Relaxed structures: Fe3Co2PtNi6

One point defect at a time was put into Fe3Co2PtNi6: Ni-on-Fe antisite (next to 2 Co and 10 Ni); Fe-on-Pt antisite. The perfect cell has 48 atoms. Its lattice was held, and the atoms relaxed.

Fe3Co2PtNi6 (Pmm2), spin-polarized, relaxed in r2SCAN:
{"group": "Pmm2", "cell": {"a": 3.556, "b": 3.587, "c": 10.674}, "sites": [["Co", "1c", 0.5, 0, 0.1621], ["Co", "1d", 0.5, 0.5, 0.675], ["Fe", "1a", 0, 0, 0.0019], ["Fe", "1a", 0, 0, 0.322], ["Fe", "1a", 0, 0, 0.6764], ["Ni", "1b", 0, 0.5, 0.1618], ["Ni", "1b", 0, 0.5, 0.8397], ["Ni", "1c", 0.5, 0, 0.4981], ["Ni", "1c", 0.5, 0, 0.8399], ["Ni", "1d", 0.5, 0.5, 0.001], ["Ni", "1d", 0.5, 0.5, 0.3238], ["Pt", "1b", 0, 0.5, 0.4984]]}

Fe3Co2PtNi6 (Pmm2), spin-polarized, relaxed in PBEsol:
{"group": "Pmm2", "cell": {"a": 3.521, "b": 3.551, "c": 10.582}, "sites": [["Co", "1c", 0.5, 0, 0.1623], ["Co", "1d", 0.5, 0.5, 0.6751], ["Fe", "1a", 0, 0, 0.0017], ["Fe", "1a", 0, 0, 0.3221], ["Fe", "1a", 0, 0, 0.6763], ["Ni", "1b", 0, 0.5, 0.1618], ["Ni", "1b", 0, 0.5, 0.8388], ["Ni", "1c", 0.5, 0, 0.5], ["Ni", "1c", 0.5, 0, 0.8384], ["Ni", "1d", 0.5, 0.5, 0.0019], ["Ni", "1d", 0.5, 0.5, 0.3227], ["Pt", "1b", 0, 0.5, 0.499]]}

A neutral Ni-on-Fe antisite (next to 2 Co and 10 Ni) in Fe3Co2PtNi6 (Pmm2), 48-atom cell, spin-polarized, relaxed in r2SCAN:
{"group": "Fmm2", "cell": {"a": 7.175, "b": 14.225, "c": 21.348}, "sites": [["Co", "8c", 0, 0.1246, 0.0806], ["Co", "8c", 0, 0.1248, 0.581], ["Co", "16e", 0.25, 0.1251, 0.3376], ["Fe", "4a", 0, 0, 0.1612], ["Fe", "4a", 0, 0, 0.3388], ["Fe", "4a", 0, 0, 0.5004], ["Fe", "4a", 0, 0, 0.6608], ["Fe", "4a", 0, 0, 0.8378], ["Fe", "8c", 0, 0.2492, 0.5008], ["Fe", "8c", 0, 0.2496, 0.8385], ["Fe", "8c", 0, 0.2498, 0.1608], ["Ni", "4a", 0, 0, 0.0016], ["Ni", "8b", 0.25, 0.25, 0.0808], ["Ni", "8b", 0.25, 0.25, 0.4199], ["Ni", "8c", 0, 0.1242, 0.9201], ["Ni", "8c", 0, 0.125, 0.2492], ["Ni", "8c", 0, 0.125, 0.42], ["Ni", "8c", 0, 0.1251, 0.7488], ["Ni", "8d", 0.248, 0, 0.9199], ["Ni", "8d", 0.25, 0, 0.0807], ["Ni", "16e", 0.2491, 0.1246, 0.0007], ["Ni", "16e", 0.2495, 0.125, 0.1618], ["Pt", "8b", 0.25, 0.25, 0.2491], ["Pt", "8d", 0.2498, 0, 0.2493]]}

A neutral Ni-on-Fe antisite (next to 2 Co and 10 Ni) in Fe3Co2PtNi6 (Pmm2), 48-atom cell, spin-polarized, relaxed in PBEsol:
{"group": "Fmm2", "cell": {"a": 7.102, "b": 14.086, "c": 21.164}, "sites": [["Co", "8c", 0, 0.1248, 0.4189], ["Co", "8c", 0, 0.125, 0.919], ["Co", "16e", 0.25, 0.1251, 0.6624], ["Fe", "4a", 0, 0, 0.1622], ["Fe", "4a", 0, 0, 0.3392], ["Fe", "4a", 0, 0, 0.4995], ["Fe", "4a", 0, 0, 0.6613], ["Fe", "4a", 0, 0, 0.8388], ["Fe", "8c", 0, 0.2491, 0.4992], ["Fe", "8c", 0, 0.2495, 0.1616], ["Fe", "8c", 0, 0.2496, 0.8391], ["Ni", "4a", 0, 0, 0.999], ["Ni", "8b", 0.25, 0.25, 0.0806], ["Ni", "8b", 0.25, 0.25, 0.419], ["Ni", "8c", 0, 0.1249, 0.0809], ["Ni", "8c", 0, 0.1249, 0.2501], ["Ni", "8c", 0, 0.125, 0.7498], ["Ni", "8c", 0, 0.1252, 0.5809], ["Ni", "8d", 0.2487, 0, 0.0807], ["Ni", "8d", 0.25, 0, 0.4193], ["Ni", "16e", 0.2498, 0.1249, 0.999], ["Ni", "16e", 0.2499, 0.1249, 0.8387], ["Pt", "8b", 0.25, 0.25, 0.2505], ["Pt", "8d", 0.2497, 0, 0.7504]]}

A neutral Fe-on-Pt antisite in Fe3Co2PtNi6 (Pmm2), 48-atom cell, spin-polarized, relaxed in r2SCAN:
{"group": "Fmm2", "cell": {"a": 7.175, "b": 14.225, "c": 21.348}, "sites": [["Co", "8c", 0, 0.1201, 0.5867], ["Co", "8c", 0, 0.1251, 0.087], ["Co", "16e", 0.25, 0.1253, 0.3313], ["Fe", "4a", 0, 0, 0.4996], ["Fe", "8b", 0.25, 0.25, 0.0878], ["Fe", "8b", 0.25, 0.25, 0.2508], ["Fe", "8b", 0.25, 0.25, 0.4114], ["Fe", "8d", 0.2473, 0, 0.0886], ["Fe", "8d", 0.249, 0, 0.9105], ["Fe", "8d", 0.2498, 0, 0.2511], ["Ni", "4a", 0, 0, 0.17], ["Ni", "4a", 0, 0, 0.3311], ["Ni", "4a", 0, 0, 0.6706], ["Ni", "4a", 0, 0, 0.8312], ["Ni", "8c", 0, 0.1223, 0.413], ["Ni", "8c", 0, 0.1253, 0.9123], ["Ni", "8c", 0, 0.1254, 0.7506], ["Ni", "8c", 0, 0.1255, 0.2505], ["Ni", "8c", 0, 0.2492, 0.6689], ["Ni", "8c", 0, 0.2497, 0.3313], ["Ni", "16e", 0.2456, 0.1216, 0.4985], ["Ni", "16e", 0.2495, 0.1252, 0.1698], ["Pt", "4a", 0, 0, 0.999], ["Pt", "8c", 0, 0.2487, 0.4996]]}

A neutral Fe-on-Pt antisite in Fe3Co2PtNi6 (Pmm2), 48-atom cell, spin-polarized, relaxed in PBEsol:
{"group": "Fmm2", "cell": {"a": 7.102, "b": 14.086, "c": 21.164}, "sites": [["Co", "8c", 0, 0.1227, 0.9135], ["Co", "8c", 0, 0.1248, 0.4129], ["Co", "16e", 0.2497, 0.1249, 0.1684], ["Fe", "4a", 0, 0, 0.0003], ["Fe", "8b", 0.25, 0.25, 0.0886], ["Fe", "8b", 0.25, 0.25, 0.2491], ["Fe", "8b", 0.25, 0.25, 0.4122], ["Fe", "8d", 0.2453, 0, 0.9133], ["Fe", "8d", 0.2477, 0, 0.0876], ["Fe", "8d", 0.2496, 0, 0.2491], ["Ni", "4a", 0, 0, 0.1686], ["Ni", "4a", 0, 0, 0.3313], ["Ni", "4a", 0, 0, 0.6687], ["Ni", "4a", 0, 0, 0.8307], ["Ni", "8c", 0, 0.1226, 0.0871], ["Ni", "8c", 0, 0.125, 0.5882], ["Ni", "8c", 0, 0.125, 0.749], ["Ni", "8c", 0, 0.1251, 0.2491], ["Ni", "8c", 0, 0.2496, 0.8311], ["Ni", "8c", 0, 0.2498, 0.1687], ["Ni", "16e", 0.2451, 0.1224, 0.0004], ["Ni", "16e", 0.25, 0.125, 0.3312], ["Pt", "4a", 0, 0, 0.5004], ["Pt", "8c", 0, 0.25, 0.0003]]}
